Relaxed structures: LiCuB2C2

In LiCuB2C2, every Cu atom was replaced by Ag or Au. Each began in the structure of LiCuB2C2, and the atoms and the lattice relaxed within its symmetry.

LiCuB2C2 (P-3m1), unstable to distortion according to a learned potential, relaxed in PBEsol (GPAW) (doubtful):
{"group": "P-3m1", "cell": {"a": 2.747, "c": 7.162}, "sites": [["B", "2d", "1/3", "2/3", 0.2533], ["C", "2d", "1/3", "2/3", 0.7389], ["Cu", "1a", 0, 0, 0], ["Li", "1b", 0, 0, 0.5]]}

LiAgB2C2 (P-3m1), unstable to distortion according to a learned potential, relaxed in PBEsol (GPAW):
{"group": "P-3m1", "cell": {"a": 2.773, "c": 7.799}, "sites": [["Ag", "1a", 0, 0, 0], ["B", "2d", "1/3", "2/3", 0.2752], ["C", "2d", "1/3", "2/3", 0.7177], ["Li", "1b", 0, 0, 0.5]]}

LiAuB2C2 (P-3m1), unstable to distortion according to a learned potential, relaxed in PBEsol (GPAW):
{"group": "P-3m1", "cell": {"a": 2.716, "c": 9.666}, "sites": [["Au", "1a", 0, 0, 0], ["B", "2d", "1/3", "2/3", 0.3162], ["C", "2d", "1/3", "2/3", 0.6775], ["Li", "1b", 0, 0, 0.5]]}
